Magnetic moments of EuRhAu2Si2 (Cmmm)

The starting structure is that of LaRh3Si2 (Imma), with La replaced by Eu, and the Rh on one of its sites replaced by Au.

VASP relaxed the atoms and the lattice in PBE+U, with PBE PAW potentials (Si, Rh_pv, Eu, Au), a 520 eV cutoff, Gaussian smearing of 0.1 eV, U = 6 eV on Eu f and 5×5×5 k-points along the computed cell's own vectors. The spins are collinear and spin–orbit coupling is left out, so no moment has an orbital part. An atom's moment is the part within a sphere round it, so the atoms' moments needn't add up to the cell's. In a test, a search of spin orders like the one below ended with antiparallel spins for three in four known antiferromagnets, and with parallel ones for seven in eight ferromagnets.

Computing times, on virtual CPUs of a shared server
Method | k-points | Work | Runs | Total CPU time
PBE+U (VASP) | 5×5×5 | 1 cell of 12 atoms, relaxed | 6 | 31 h
A total includes any relaxation, mostly from another method's geometry, and further runs for band edges, spin states, other properties or references, whose cells and meshes can differ.

The PBE+U formation energy is against the pure elements, each relaxed by the same method, and has no fitted corrections. In a test on known compounds, such values lay typically 0.05 eV per atom from measured enthalpies, and over 0.18 in one case of ten. It doesn't show whether the crystal is stable against other compounds.

The crystal is orthorhombic, Cmmm (No. 65), with a = 6.132 Å, b = 9.396 Å, c = 3.918 Å. These and the sites are of the conventional cell, and the computed one has 12 atoms.

Element | Site | Position | Spin moment in PBE+U (μB)
Si | 4i | 0, 0.1501, 0 | 0.00
Rh | 2d | 0, 0, 1/2 | −0.02
Eu | 2b | 0, 1/2, 0 | 6.73
Au | 4f | 1/4, 1/4, 1/2 | 0.00

Net spin moment of the 12-atom cell: PBE+U gives 14.22 μB
Formation energy: PBE+U gives −0.493 eV/atom
Volume: PBE+U gives 18.81 Å³ per atom

In PBE+U the state given has parallel spins, and no gap or one of under 0.1 eV. Its spins started with sizes of 7 μB on Eu. The crystal was first relaxed from a start with parallel spins, and two other patterns of signs were then tried at that geometry. The first state is the one given. The nearest other had antiparallel spins that cancel, and lay within 1 meV per atom of Eu of it, above or below. So small a difference leaves the true order open. The relaxation kept the symmetry of the atoms and their starting spins. Any distortions of under 0.02 Å were then averaged out. The crystal started in the space group Imma and ended in Cmmm.